Orthorhombic Tm2MnB2 from first principles

The starting structure is that of Gd2ReC2 (Pnma), with Gd replaced by Tm, Re replaced by Mn, and C replaced by B.

Method
VASP relaxed the atoms and the lattice in PBE, with PBE PAW potentials (B, Mn_pv, Tm_3), a 520 eV cutoff, Gaussian smearing of 0.1 eV and 4×5×3 k-points along the computed cell's own vectors. The spins are collinear and spin–orbit coupling is left out, so no moment has an orbital part. An atom's moment is the part within a sphere round it, so the atoms' moments needn't add up to the cell's. In a test, such moments on V to Ni lay typically 0.2 to 0.4 μB from measured ordered moments. In a test, a search of spin orders like the one below ended with antiparallel spins for three in four known antiferromagnets, and with parallel ones for seven in eight ferromagnets.

Computing times, on virtual CPUs of a shared Intel Xeon server
Method | k-points | Work | Runs | Total CPU time
PBE (VASP) | 4×5×3 | 1 cell of 20 atoms, relaxed | 5 | 2.5 h
A total includes any relaxation, mostly from another method's geometry, and further runs for band edges, spin states, other properties or references, whose cells and meshes can differ.

The 4f electrons of Tm are frozen in the core, as in Tm³⁺, so no computed moment includes theirs. By Hund's rules the free ion has 7 μB, from spin and orbit together, and a crystal's field can lower that. The PBE formation energy is against the pure elements, each relaxed by the same method, and has no fitted corrections. In a test on known compounds, such values lay typically 0.05 eV per atom from measured enthalpies, and over 0.18 in one case of ten. It doesn't show whether the crystal is stable against other compounds.

Results
Net spin moment of the 20-atom cell, without the 4f electrons of Tm: PBE gives 2.70 μB
Formation energy: PBE gives −0.111 eV/atom
Volume: PBE gives 16.69 Å³ per atom

In PBE the state given has parallel spins, and no gap or one of under 0.1 eV. Its spins started with sizes of 4 μB on Mn. The crystal was first relaxed from a start with parallel spins, and two other patterns of signs were then tried at that geometry. The first state is the one given. The nearest other had antiparallel spins that cancel, and lay 5 meV per atom of Mn above it. So small a difference leaves the true order open. The relaxation kept the symmetry of the atoms and their starting spins. Any distortions of under 0.02 Å were then averaged out.

Structure
The crystal is orthorhombic (Pnma). Its 20-atom cell in POSCAR format:
Tm2MnB2
1.0
6.5382 0 0
0 5.0994 0
0 0 10.0139
B Mn Tm
8 4 8
Direct
0.5392 0.25 0.2588
0.9608 0.75 0.7588
0.0392 0.25 0.2412
0.4608 0.75 0.7412
0.1966 0.25 0.536
0.3034 0.75 0.036
0.6966 0.25 0.964
0.8034 0.75 0.464
0.7727 0.25 0.1438
0.7273 0.75 0.6438
0.2727 0.25 0.3562
0.2273 0.75 0.8562
0.9792 0.25 0.7765
0.5208 0.75 0.2765
0.4792 0.25 0.7235
0.0208 0.75 0.2235
0.3074 0.25 0.0501
0.1926 0.75 0.5501
0.8074 0.25 0.4499
0.6926 0.75 0.9499

Spin moments in μB, without the 4f electrons of Tm, in the same order of atoms:
PBE: −0.07 −0.07 −0.07 −0.07 −0.05 −0.05 −0.05 −0.05 0.84 0.84 0.84 0.84 −0.03 −0.03 −0.03 −0.03 −0.06 −0.06 −0.06 −0.06